Relaxed structures: ScMoO2

Films of ScMoO2 with (11-20) faces were cut to different thicknesses. Each has the bulk's composition, and bare surfaces. Indices refer to the conventional cell of the ordered crystal (R-3m). The in-plane lattice was held at the bulk's, and all atoms relaxed.

ScMoO2 (R-3m), relaxed in r2SCAN+rVV10:
{"group": "R-3m", "cell": {"a": 3.034, "c": 18.868}, "sites": [["Mo", "3b", 0, 0, 0.5], ["O", "6c", 0, 0, 0.3916], ["Sc", "3a", 0, 0, 0]]}

The (11-20) surface of ScMoO2 (R-3m), 4.5 Å film, relaxed in r2SCAN:
12
Lattice="6.5348 -0.0038 0 -1.4162 5.0809 0 0 0 16.0223" pbc="T T F"
O 5.172 0.648 6.477
Sc -0.708 2.54 6.485
O -0.054 4.429 6.477
Mo 3.267 -0.002 6.934
Sc 0 0 8.011
O 0.553 2.032 8.011
Mo 2.559 2.539 8.011
O 4.566 3.046 8.011
Mo 3.267 -0.002 9.088
O 5.172 0.648 9.545
Sc -0.708 2.54 9.537
O -0.054 4.429 9.545

The (11-20) surface of ScMoO2 (R-3m), 4.5 Å film, relaxed in PBEsol:
12
Lattice="6.4991 0 0 -1.4055 5.0425 0 0 0 16.0223" pbc="T T F"
O 5.137 0.636 6.476
Sc -0.703 2.521 6.493
O -0.043 4.406 6.476
Mo 3.25 0 6.926
Sc 0 0 8.011
O 0.546 2.02 8.011
Mo 2.547 2.521 8.011
O 4.547 3.022 8.011
Mo 3.25 0 9.096
O 5.137 0.636 9.546
Sc -0.703 2.521 9.53
O -0.043 4.406 9.546

The (11-20) surface of ScMoO2 (R-3m), 4.5 Å film, relaxed in r2SCAN+rVV10:
12
Lattice="6.5286 0.001 0 -1.411 5.0626 0 0 0 16.0223" pbc="T T F"
O 5.169 0.645 6.479
Sc -0.706 2.531 6.483
O -0.051 4.418 6.479
Mo 3.264 0.001 6.934
Sc 0 0 8.011
O 0.553 2.027 8.011
Mo 2.559 2.532 8.011
O 4.564 3.036 8.011
Mo 3.264 0.001 9.089
O 5.169 0.645 9.543
Sc -0.706 2.531 9.539
O -0.051 4.418 9.543

The (11-20) surface of ScMoO2 (R-3m), 6.0 Å film, relaxed in r2SCAN:
16
Lattice="6.5348 -0.0038 0 -1.4162 5.0809 0 0 0 17.5334" pbc="T T F"
O 5.113 0.64 6.478
Sc -0.708 2.54 6.49
O 0.006 4.437 6.478
Mo 3.267 -0.002 7.162
Sc 0 0 7.866
O 0.522 1.989 7.909
O 4.597 3.088 7.909
Mo 2.559 2.539 8.151
Mo 3.267 -0.002 9.383
O 5.305 0.547 9.625
O -0.186 4.53 9.625
Sc -0.708 2.54 9.667
Mo 2.559 2.539 10.372
Sc 0 0 11.043
O 0.714 1.897 11.055
O 4.405 3.18 11.055

The (11-20) surface of ScMoO2 (R-3m), 6.0 Å film, relaxed in PBEsol:
16
Lattice="6.4991 0 0 -1.4055 5.0425 0 0 0 17.5334" pbc="T T F"
O 5.076 0.633 6.497
Sc -0.703 2.521 6.49
O 0.017 4.41 6.497
Mo 3.25 0 7.162
Sc 0 0 7.882
O 0.526 1.981 7.906
O 4.568 3.061 7.906
Mo 2.547 2.521 8.137
Mo 3.25 0 9.396
O 5.271 0.54 9.627
O -0.177 4.503 9.627
Sc -0.703 2.521 9.652
Mo 2.547 2.521 10.371
Sc 0 0 11.043
O 0.72 1.888 11.037
O 4.373 3.154 11.037

The (11-20) surface of ScMoO2 (R-3m), 6.0 Å film, relaxed in r2SCAN+rVV10:
16
Lattice="6.5286 0.001 0 -1.411 5.0626 0 0 0 17.5334" pbc="T T F"
O 5.108 0.638 6.485
Sc -0.706 2.531 6.485
O 0.009 4.426 6.485
Mo 3.264 0.001 7.161
Sc 0 0 7.874
O 0.522 1.986 7.909
O 4.595 3.077 7.909
Mo 2.559 2.532 8.148
Mo 3.264 0.001 9.385
O 5.301 0.546 9.624
O -0.183 4.518 9.624
Sc -0.706 2.531 9.659
Mo 2.559 2.532 10.372
Sc 0 0 11.048
O 0.715 1.894 11.049
O 4.403 3.169 11.049

The (11-20) surface of ScMoO2 (R-3m), 7.6 Å film, relaxed in r2SCAN:
20
Lattice="6.5348 -0.0038 0 -1.4162 5.0809 0 0 0 19.0446" pbc="T T F"
O 5.051 0.641 6.474
Sc -0.708 2.54 6.457
O 0.068 4.436 6.474
Mo 3.267 -0.002 7.055
Sc 0 0 7.905
O 0.547 2.005 7.866
O 4.572 3.072 7.866
Mo 2.559 2.539 8.349
Mo 3.267 -0.002 9.522
O 5.354 0.571 9.522
Sc -0.708 2.54 9.522
O -0.235 4.506 9.522
Mo 2.559 2.539 10.695
Sc 0 0 11.14
O 0.547 2.005 11.179
O 4.572 3.072 11.179
Mo 3.267 -0.002 11.989
O 5.051 0.641 12.571
Sc -0.708 2.54 12.587
O 0.068 4.436 12.571

The (11-20) surface of ScMoO2 (R-3m), 7.6 Å film, relaxed in PBEsol:
20
Lattice="6.4991 0 0 -1.4055 5.0425 0 0 0 19.0446" pbc="T T F"
O 5.016 0.637 6.488
Sc -0.703 2.521 6.466
O 0.077 4.406 6.488
Mo 3.25 0 7.072
Sc 0 0 7.91
O 0.556 1.998 7.87
O 4.537 3.045 7.87
Mo 2.547 2.521 8.338
Mo 3.25 0 9.522
O 5.316 0.565 9.522
Sc -0.703 2.521 9.522
O -0.223 4.477 9.522
Mo 2.547 2.521 10.706
Sc 0 0 11.134
O 0.556 1.998 11.174
O 4.537 3.045 11.174
Mo 3.25 0 11.973
O 5.016 0.637 12.556
Sc -0.703 2.521 12.579
O 0.077 4.406 12.556

The (11-20) surface of ScMoO2 (R-3m), 7.6 Å film, relaxed in r2SCAN+rVV10:
20
Lattice="6.5286 0.001 0 -1.411 5.0626 0 0 0 19.0446" pbc="T T F"
O 5.048 0.639 6.479
Sc -0.706 2.531 6.456
O 0.069 4.425 6.479
Mo 3.264 0.001 7.058
Sc 0 0 7.907
O 0.549 2.001 7.869
O 4.569 3.063 7.869
Mo 2.559 2.532 8.348
Mo 3.264 0.001 9.522
O 5.347 0.571 9.522
Sc -0.706 2.531 9.522
O -0.229 4.493 9.522
Mo 2.559 2.532 10.697
Sc 0 0 11.137
O 0.549 2.001 11.176
O 4.569 3.063 11.176
Mo 3.264 0.001 11.986
O 5.048 0.639 12.565
Sc -0.706 2.531 12.589
O 0.069 4.425 12.565

The (11-20) surface of ScMoO2 (R-3m), 9.1 Å film, relaxed in r2SCAN:
24
Lattice="6.5348 -0.0038 0 -1.4162 5.0809 0 0 0 20.5557" pbc="T T F"
O 5.129 0.648 6.413
Sc -0.708 2.54 6.4
O -0.011 4.43 6.413
Mo 3.267 -0.002 6.979
Sc 0 0 7.813
O 0.573 2.014 7.852
O 4.546 3.063 7.852
Mo 2.559 2.539 8.032
Mo 3.267 -0.002 9.175
O 5.286 0.543 9.478
Sc -0.708 2.54 9.526
O -0.167 4.534 9.478
Sc 0 0 11.03
O 0.541 1.994 11.077
O 4.578 3.083 11.077
Mo 2.559 2.539 11.381
Mo 3.267 -0.002 12.524
O 5.254 0.523 12.704
Sc -0.708 2.54 12.742
O -0.135 4.555 12.704
Mo 2.559 2.539 13.576
O 0.697 1.889 14.143
O 4.421 3.188 14.143
Sc 0 0 14.156

The (11-20) surface of ScMoO2 (R-3m), 9.1 Å film, relaxed in r2SCAN+rVV10:
24
Lattice="6.5286 0.001 0 -1.411 5.0626 0 0 0 20.5557" pbc="T T F"
O 5.121 0.645 6.426
Sc -0.706 2.531 6.403
O -0.003 4.419 6.426
Mo 3.264 0.001 6.998
Sc 0 0 7.825
O 0.575 2.009 7.857
O 4.543 3.054 7.857
Mo 2.559 2.532 8.049
Mo 3.264 0.001 9.198
O 5.282 0.543 9.484
Sc -0.706 2.531 9.524
O -0.164 4.52 9.484
Sc 0 0 11.031
O 0.542 1.989 11.071
O 4.576 3.074 11.071
Mo 2.559 2.532 11.357
Mo 3.264 0.001 12.506
O 5.248 0.523 12.698
Sc -0.706 2.531 12.73
O -0.131 4.541 12.698
Mo 2.559 2.532 13.558
O 0.702 1.888 14.13
O 4.415 3.176 14.13
Sc 0 0 14.153
